Crystal record: ZrNbO4 (I41md)

The starting structure is a calculated one from the Alexandria database (agm003747452).

The geometry is from r2SCAN (VASP, 520 eV cutoff) under symmetry constraints. Values from the machine-learned potential SevenNet-0 follow a separate relaxation.

Computing times, on virtual CPUs of a shared AMD EPYC server
Method | k-points | One run
r2SCAN (VASP) | 6×6×6 | not given
r2SCAN (GPAW) | 6×6×6 | 6.6 min on 8 CPUs
MS1 (VASP) | 6×6×6 | not given
SevenNet-0 | n/a | under 1 s on 1 CPU
PBEsol+DMFT (w2dynamics) | 8×8×8 | not given
One run is the wall time to compute the 12-atom cell from scratch, at fixed geometry with those k-points, plus any analysis of its bands, orbitals and charges, which differs between methods. DMFT's k-points and times are for primitive cells, which can have fewer atoms, and one run covers its bands and all the iterations of its loop.

The density of states is a broadened average over interpolated bands, and can be 20% or more from the value at the Fermi level itself.

The crystal is tetragonal, I41md (No. 109), with a = 6.830 Å, c = 6.364 Å. Its sites are O 8b (0.198, 0, 0.017), 8b (0.194, 0, 0.499); Zr 4a (0, 0, 0.752); Nb 4a (0, 0, 0.250).

Method | Formation energy (eV/atom) | Volume per atom (Å³) | Bulk modulus (GPa) | Density of states within 0.4 eV of E_F (states/eV per atom)
r2SCAN | −3.215 | 12.37 | n/a | 0.49
SevenNet-0 | −2.869 | 12.85 | 199 | n/a

It has no band gap in r2SCAN, and the states at the Fermi level are mainly Nb d. The hybrid HSE06 in the program VASP has no result, as it failed a test of convergence. Dynamical mean-field theory (PBEsol+DMFT in w2dynamics; U = 3.1 eV and J = 0.48 eV on Nb d; a static U of 8 eV on O p) describes the paramagnet at 600 K. Such results depend on U and J, and some true Mott insulators stay metals. The paramagnet is a Fermi liquid. It has a mass enhancement of 1.5 and no large unscreened d moment.

At 0 K, SevenNet-0 finds no imaginary vibration at the zone centre.